Relaxed structures: CdSn5O6

One point defect at a time was put into CdSn5O6: O vacancy (site 4 of 4); Sn vacancy (site 3 of 3). The perfect cell has 24 atoms. Its lattice was held, and the atoms relaxed.

CdSn5O6 (Pmm2), relaxed in r2SCAN+D3(BJ) (our DFT code):
{"group": "Pmm2", "cell": {"a": 3.783, "b": 11.352, "c": 4.692}, "sites": [["Cd", "1b", 0, 0.5, 0.2667], ["O", "1a", 0, 0, 0.9829], ["O", "1d", 0.5, 0.5, 0.0207], ["O", "2g", 0, 0.326, 0.9988], ["O", "2h", 0.5, 0.1662, 0.988], ["Sn", "1c", 0.5, 0, 0.7391], ["Sn", "2g", 0, 0.1642, 0.2321], ["Sn", "2h", 0.5, 0.3408, 0.7764]]}

CdSn5O6 (Pmm2), relaxed in rVV10 (our DFT code):
{"group": "Pmm2", "cell": {"a": 3.934, "b": 11.613, "c": 4.826}, "sites": [["Cd", "1b", 0, 0.5, 0.2376], ["O", "1a", 0, 0, 0.986], ["O", "1d", 0.5, 0.5, 0.022], ["O", "2g", 0, 0.326, 0.9959], ["O", "2h", 0.5, 0.1666, 0.9962], ["Sn", "1c", 0.5, 0, 0.7492], ["Sn", "2g", 0, 0.1643, 0.2337], ["Sn", "2h", 0.5, 0.3374, 0.7768]]}

CdSn5O6 (Pmm2), relaxed in LDA (CP2K):
{"group": "Pmm2", "cell": {"a": 3.777, "b": 11.246, "c": 4.622}, "sites": [["Cd", "1b", 0, 0.5, 0.2732], ["O", "1a", 0, 0, 0.9806], ["O", "1d", 0.5, 0.5, 0.0198], ["O", "2g", 0, 0.3251, 0.9982], ["O", "2h", 0.5, 0.1655, 0.9907], ["Sn", "1c", 0.5, 0, 0.7355], ["Sn", "2g", 0, 0.1641, 0.235], ["Sn", "2h", 0.5, 0.341, 0.7715]]}

A neutral O vacancy (site 4 of 4) in CdSn5O6 (Pmm2), 24-atom cell, relaxed in r2SCAN+D3(BJ) (our DFT code):
{"group": "Amm2", "cell": {"a": 11.352, "b": 7.566, "c": 9.384}, "sites": [["Cd", "4e", 0.5, 0.1915, 0.15], ["O", "2b", 0.5, 0, 0.7306], ["O", "4c", 0.162, 0, 0.2496], ["O", "4c", 0.1657, 0, 0.747], ["O", "4d", 0, 0.2488, 0.7476], ["O", "8f", 0.3235, 0.2451, 0.2551], ["Sn", "2a", 0, 0, 0.3717], ["Sn", "2a", 0, 0, 0.8707], ["Sn", "4c", 0.3184, 0, 0.3785], ["Sn", "4c", 0.3433, 0, 0.8575], ["Sn", "8f", 0.1662, 0.2476, 0.6268]]}

A neutral O vacancy (site 4 of 4) in CdSn5O6 (Pmm2), 24-atom cell, relaxed in rVV10 (our DFT code):
{"group": "Amm2", "cell": {"a": 11.613, "b": 7.868, "c": 9.651}, "sites": [["Cd", "4e", 0.5, 0.1931, 0.1448], ["O", "2b", 0.5, 0, 0.7202], ["O", "4c", 0.1603, 0, 0.2514], ["O", "4c", 0.1693, 0, 0.7449], ["O", "4d", 0, 0.247, 0.7502], ["O", "8f", 0.327, 0.2385, 0.2572], ["Sn", "2a", 0, 0, 0.3722], ["Sn", "2a", 0, 0, 0.8687], ["Sn", "4c", 0.3149, 0, 0.3802], ["Sn", "4c", 0.346, 0, 0.8533], ["Sn", "8f", 0.1672, 0.2486, 0.6303]]}

A neutral O vacancy (site 4 of 4) in CdSn5O6 (Pmm2), 24-atom cell, relaxed in LDA (CP2K) (doubtful: this method may have relaxed the cell to another structure than the given one):
{"group": "Amm2", "cell": {"a": 11.246, "b": 7.553, "c": 9.244}, "sites": [["Cd", "4e", 0.5, 0.2483, 0.0928], ["O", "2b", 0.5, 0, 0.7267], ["O", "4c", 0.1572, 0, 0.255], ["O", "4c", 0.1838, 0, 0.7603], ["O", "4d", 0, 0.234, 0.7538], ["O", "8f", 0.3377, 0.2264, 0.2519], ["Sn", "2a", 0, 0, 0.3812], ["Sn", "2a", 0, 0, 0.8833], ["Sn", "4c", 0.3207, 0, 0.3845], ["Sn", "4c", 0.3546, 0, 0.8676], ["Sn", "8f", 0.172, 0.2469, 0.6337]]}

A neutral Sn vacancy (site 3 of 3) in CdSn5O6 (Pmm2), 24-atom cell, relaxed in r2SCAN+D3(BJ) (our DFT code):
{"group": "Amm2", "cell": {"a": 11.352, "b": 7.566, "c": 9.384}, "sites": [["Cd", "4e", 0.5, 0.236, 0.1233], ["O", "2b", 0.5, 0, 0.2628], ["O", "2b", 0.5, 0, 0.7258], ["O", "4c", 0.1693, 0, 0.2547], ["O", "4c", 0.1805, 0, 0.752], ["O", "4d", 0, 0.228, 0.2438], ["O", "8f", 0.328, 0.2437, 0.2533], ["Sn", "2a", 0, 0, 0.3641], ["Sn", "4c", 0.3341, 0, 0.3685], ["Sn", "4c", 0.3428, 0, 0.8557], ["Sn", "8f", 0.1623, 0.2381, 0.6407]]}

A neutral Sn vacancy (site 3 of 3) in CdSn5O6 (Pmm2), 24-atom cell, relaxed in rVV10 (our DFT code):
{"group": "Amm2", "cell": {"a": 11.613, "b": 7.868, "c": 9.651}, "sites": [["Cd", "4e", 0.5, 0.2437, 0.1326], ["O", "2b", 0.5, 0, 0.2497], ["O", "2b", 0.5, 0, 0.7308], ["O", "4c", 0.1705, 0, 0.2531], ["O", "4c", 0.181, 0, 0.7473], ["O", "4d", 0, 0.2266, 0.2431], ["O", "8f", 0.3276, 0.245, 0.2558], ["Sn", "2a", 0, 0, 0.3585], ["Sn", "4c", 0.3356, 0, 0.3647], ["Sn", "4c", 0.3392, 0, 0.8585], ["Sn", "8f", 0.163, 0.2383, 0.6409]]}

A neutral Sn vacancy (site 3 of 3) in CdSn5O6 (Pmm2), 24-atom cell, relaxed in LDA (CP2K):
{"group": "Amm2", "cell": {"a": 11.246, "b": 7.553, "c": 9.244}, "sites": [["Cd", "4e", 0.5, 0.226, 0.1255], ["O", "2b", 0.5, 0, 0.2804], ["O", "2b", 0.5, 0, 0.7191], ["O", "4c", 0.1703, 0, 0.2506], ["O", "4c", 0.1819, 0, 0.7514], ["O", "4d", 0, 0.2268, 0.237], ["O", "8f", 0.3288, 0.2423, 0.2559], ["Sn", "2a", 0, 0, 0.3604], ["Sn", "4c", 0.33, 0, 0.3759], ["Sn", "4c", 0.3446, 0, 0.8551], ["Sn", "8f", 0.1641, 0.237, 0.6376]]}
